Relaxed structures: ZnS

One point defect at a time was put into ZnS: Zn vacancy (site 1 of 2); Zn vacancy (site 2 of 2). The perfect cell has 32 atoms. Its lattice was held, and the atoms relaxed.

A neutral Zn vacancy (site 1 of 2) in ZnS (P63mc), 32-atom cell, spin-polarized, relaxed in PBE (VASP):
{"group": "P3m1", "cell": {"a": 7.697, "c": 12.597}, "sites": [["S", "1a", 0, 0, 0.1866], ["S", "1a", 0, 0, 0.6886], ["S", "1b", "1/3", "2/3", 0.9343], ["S", "1c", "2/3", "1/3", 0.4369], ["S", "3d", 0.0002, 0.5001, 0.187], ["S", "3d", 0.0011, 0.5006, 0.6881], ["S", "3d", 0.167, 0.3339, 0.4382], ["S", "3d", 0.3345, 0.1672, 0.9372], ["Zn", "1a", 0, 0, 0.5017], ["Zn", "1a", 0, 0, 0.9977], ["Zn", "1c", "2/3", "1/3", 0.2492], ["Zn", "3d", 0.0077, 0.5038, 0.9977], ["Zn", "3d", 0.1666, 0.3333, 0.2504], ["Zn", "3d", 0.3389, 0.1695, 0.7483], ["Zn", "3d", 0.5004, 0.0009, 0.5047]]}

A neutral Zn vacancy (site 2 of 2) in ZnS (P63mc), 32-atom cell, spin-polarized, relaxed in PBE (VASP):
{"group": "P3m1", "cell": {"a": 7.697, "c": 12.597}, "sites": [["S", "1a", 0, 0, 0.1884], ["S", "1a", 0, 0, 0.6821], ["S", "1b", "1/3", "2/3", 0.9372], ["S", "1c", "2/3", "1/3", 0.4387], ["S", "3d", 0.0001, 0.5, 0.1873], ["S", "3d", 0.166, 0.332, 0.4385], ["S", "3d", 0.3329, 0.1664, 0.9373], ["S", "3d", 0.5006, 0.0012, 0.687], ["Zn", "1a", 0, 0, 0.0012], ["Zn", "1b", "1/3", "2/3", 0.748], ["Zn", "1c", "2/3", "1/3", 0.2516], ["Zn", "3d", 0.0055, 0.5028, 0.4987], ["Zn", "3d", 0.1672, 0.3344, 0.2547], ["Zn", "3d", 0.324, 0.162, 0.7475], ["Zn", "3d", 0.5002, 0.0003, 0.9998]]}
